Relaxed structures: Mg4Au2In

Films of Mg4Au2In with (10-11) faces were cut to different thicknesses. Each has the bulk's composition, and bare surfaces. Indices refer to the conventional cell of the ordered crystal (R-3m). The in-plane lattice was held at the bulk's, and all atoms relaxed.

Mg4Au2In (R-3m), relaxed in r2SCAN-L (VASP):
{"group": "R-3m", "cell": {"a": 4.663, "c": 22.714}, "sites": [["Au", "6c", 0, 0, 0.2501], ["In", "3a", 0, 0, 0], ["Mg", "6c", 0, 0, 0.1314], ["Mg", "6c", 0, 0, 0.3901]]}

The (10-11) surface of Mg4Au2In (R-3m), 4.0 Å film, relaxed in r2SCAN (our DFT code):
7
Lattice="4.6611 0 0 -2.3306 7.6485 0 0 0 16.097" pbc="T T F"
Mg 0 1.183 6.296
Mg 2.331 3.686 7.537
Au 2.331 6.41 7.661
In 2.331 0.721 8.049
Au 0 2.68 8.436
Mg 0 5.404 8.56
Mg 0 0.258 9.801

The (10-11) surface of Mg4Au2In (R-3m), 4.0 Å film, relaxed in PBEsol (our DFT code):
7
Lattice="4.6553 0 0 -2.3277 7.589 0 0 0 16.097" pbc="T T F"
Mg 0 1.164 6.245
Mg 2.328 3.668 7.512
Au 2.328 6.382 7.685
In 2.328 0.715 8.049
Au 0 2.637 8.412
Mg 0 5.351 8.585
Mg 0 0.266 9.852

The (10-11) surface of Mg4Au2In (R-3m), 7.9 Å film, relaxed in r2SCAN (our DFT code):
14
Lattice="4.6611 0 0 -2.3306 7.6485 0 0 0 20.0651" pbc="T T F"
Mg 0 1.958 6.546
In 2.331 0.565 7.261
Au 2.331 6.532 7.411
Mg 2.331 3.787 7.77
Mg 0 5.587 8.616
Au 0 2.886 9.043
Mg 0 0.13 9.729
Mg 2.331 2.031 10.336
Au 0 6.924 11.022
Mg 0 4.223 11.449
Mg 2.331 6.023 12.295
Au 2.331 3.278 12.654
In 0 1.597 12.804
Mg 2.331 0.203 13.519

The (10-11) surface of Mg4Au2In (R-3m), 7.9 Å film, relaxed in PBEsol (our DFT code):
14
Lattice="4.6553 0 0 -2.3277 7.589 0 0 0 20.0651" pbc="T T F"
Mg 0 1.952 6.501
In 2.328 0.596 7.307
Au 2.328 6.528 7.409
Mg 2.328 3.787 7.753
Mg 0 5.561 8.63
Au 0 2.853 9.017
Mg 0 0.117 9.758
Mg 2.328 2.028 10.308
Au 0 6.881 11.049
Mg 0 4.173 11.435
Mg 2.328 5.947 12.312
Au 2.328 3.206 12.657
In 0 1.549 12.758
Mg 2.328 0.193 13.564

The (10-11) surface of Mg4Au2In (R-3m), 11.9 Å film, relaxed in r2SCAN (our DFT code):
21
Lattice="4.6611 0 0 -2.3306 7.6485 0 0 0 24.0333" pbc="T T F"
In 0 7.596 6.331
Mg 0 1.622 6.764
Au 2.331 6.397 7.228
Mg 2.331 3.692 7.71
Mg 0 5.598 8.642
Au 0 2.882 9.088
Mg 2.331 7.642 9.527
Mg 2.331 2.204 10.357
Au 0 7.065 11.069
Mg 0 4.367 11.509
In 0 1.441 12.017
Mg 2.331 6.164 12.525
Au 2.331 3.466 12.964
Mg 2.331 0.678 13.676
Mg 0 2.888 14.506
Au 0 0 14.945
Mg 2.331 4.932 15.391
Mg 0 6.839 16.323
Au 0 4.134 16.805
Mg 0 1.26 17.27
In 2.331 2.935 17.702

The (10-11) surface of Mg4Au2In (R-3m), 11.9 Å film, relaxed in PBEsol (our DFT code):
21
Lattice="4.6553 0 0 -2.3277 7.589 0 0 0 24.0333" pbc="T T F"
In 0 7.512 6.313
Mg 0 1.611 6.765
Au 2.328 6.351 7.209
Mg 2.328 3.662 7.694
Mg 0 5.572 8.66
Au 0 2.865 9.096
Mg 2.328 7.585 9.523
Mg 2.328 2.203 10.348
Au 0 7.038 11.078
Mg 0 4.341 11.518
In 0 1.43 12.017
Mg 2.328 6.108 12.516
Au 2.328 3.41 12.956
Mg 2.328 0.656 13.686
Mg 0 2.864 14.51
Au 2.328 7.584 14.938
Mg 2.328 4.876 15.373
Mg 0 6.786 16.34
Au 0 4.098 16.824
Mg 0 1.249 17.268
In 2.328 2.937 17.72
